Relaxed structures: Li2SnF6

In Li2SnF6, every Li atom was replaced by Cu, Ag or Hg. Each began in the structure of Li2SnF6, and the atoms and the lattice relaxed within its symmetry.

Li2SnF6 (P-31m), relaxed in PBE+D3(BJ) (SIESTA):
{"group": "P-31m", "cell": {"a": 4.991, "c": 4.565}, "sites": [["F", "6k", 0, 0.3309, 0.2557], ["Li", "2d", "1/3", "2/3", 0.5], ["Sn", "1a", 0, 0, 0]]}

Li2SnF6 (P-31m), relaxed in PBEsol (CP2K):
{"group": "P-31m", "cell": {"a": 4.995, "c": 4.597}, "sites": [["F", "6k", 0, 0.3297, 0.254], ["Li", "2d", "1/3", "2/3", 0.5], ["Sn", "1a", 0, 0, 0]]}

Cu2SnF6 (P-31m), spin-polarized, unstable to distortion according to a learned potential, relaxed in PBEsol (CP2K):
{"group": "P-31m", "cell": {"a": 5.29, "c": 4.963}, "sites": [["Cu", "2d", "1/3", "2/3", 0.5], ["F", "6k", 0, 0.3416, 0.2691], ["Sn", "1a", 0, 0, 0]]}

Ag2SnF6 (P-31m), relaxed in PBEsol (CP2K):
{"group": "P-31m", "cell": {"a": 5.651, "c": 5.09}, "sites": [["Ag", "2d", "1/3", "2/3", 0.5], ["F", "6k", 0, 0.2924, 0.2306], ["Sn", "1a", 0, 0, 0]]}

Hg2SnF6 (P-31m), relaxed in r2SCAN (our DFT code):
{"group": "P-31m", "cell": {"a": 6.076, "c": 4.677}, "sites": [["F", "6k", 0, 0.3289, 0.2595], ["Hg", "2d", "1/3", "2/3", 0.5], ["Sn", "1a", 0, 0, 0]]}

Hg2SnF6 (P-31m), relaxed in PBEsol (CP2K):
{"group": "P-31m", "cell": {"a": 6.087, "c": 4.813}, "sites": [["F", "6k", 0, 0.3303, 0.2616], ["Hg", "2d", "1/3", "2/3", 0.5], ["Sn", "1a", 0, 0, 0]]}
